Crystal record: CaTa2O6 (Imm2)

CaTa2O6 was built from ZnTa2O6 (Imm2) by replacing Zn by Ca.

Our DFT code relaxed the cell in r2SCAN, with our DFT code's soft PAW datasets, plane waves to 500 eV, Gaussian smearing of 0.02 eV. That geometry also served for the hybrid HSE06 (our DFT code). A copy was also relaxed with PBEsol (our DFT code) and the machine-learned potential MACE-MPA-0.

Computing times, on virtual CPUs of a shared Intel Xeon server
Method | k-points | One run
r2SCAN (our DFT code) | 7×7×7 | 2.7 min on 1 CPU
PBEsol (our DFT code) | 7×7×7 | 2.5 min on 1 CPU
r2SCAN+D3(BJ) (our DFT code) | 7×7×7 | 91 s on 1 CPU
HSE06 (our DFT code) | 4×4×4 | 2.7 min on 1 CPU
DD-RSH-CAM (our DFT code) | 4×4×4 | 3.1 min on 1 CPU
HSE06+BSE (VASP) | 6×6×6 | not given
MACE-MPA-0 | n/a | under 1 s on 1 CPU
One run is the wall time to compute the 9-atom cell from scratch, at fixed geometry with those k-points, plus any analysis of its bands, orbitals and charges, which differs between methods. One run of DD-RSH-CAM (our DFT code) leaves out the run for its permittivity. The time of a method with +BSE in its name includes its semilocal bands and screening, but not the run whose gap it borrows.

data_CaTa2O6
_symmetry_space_group_name_H-M 'Imm2'
_symmetry_Int_Tables_number 44
_cell_length_a 5.547
_cell_length_b 7.712
_cell_length_c 5.484
_cell_angle_alpha 90
_cell_angle_beta 90
_cell_angle_gamma 90
loop_
_atom_site_label
_atom_site_fract_x
_atom_site_fract_y
_atom_site_fract_z
O1 0 0 0.4482
O2 0.5 0 0.109
O3 0.26 0.292 0.3022
Ca1 0 0 0.0222
Ta1 0 0.2513 0.5343

Ca has 5 O at 2.34 to 2.41 Å; Ta has 6 O at 1.95 to 2.01 Å.

At 0 K, r2SCAN finds it unstable, with imaginary vibration at the zone centre (down to 79i cm⁻¹).

Property | r2SCAN | HSE06 | PBEsol | MACE-MPA-0
Band gap (eV) | 3.05 | 4.04 | 2.58 | n/a
Formation energy (eV/atom) | −3.213 | n/a | −3.017 | −3.133
Volume per atom (Å³) | 13.03 | n/a | 12.97 | 13.47
Harmonic-mean electron mass (m_e) | 0.673 | n/a | n/a | n/a
Mean electronic permittivity | 4.85 | n/a | 5.38 | n/a
Highest TO phonon at Γ (cm⁻¹) | 956 | n/a | 940 | 918

In r2SCAN the gap is indirect; the valence edge is mainly O p; the conduction edge is mainly Ta d. The hybrid DD-RSH-CAM in our DFT code disagrees on the band gap, giving 5.12 eV. Excitons were added by the Bethe-Salpeter equation (HSE06+BSE, in VASP), on PBEsol bands moved rigidly to the gap of HSE06. The equation's k-mesh and limited bands can put its refractive index 5% off, or 10% near the absorption edge. HSE06's gap is often 1 to 3 eV too narrow in a wide-gap crystal, and about 1 eV in a thin film, which puts the excitons too low by as much, and an index up to 15% too high. In HSE06+BSE, the mean refractive index at 589 nm is 2.37.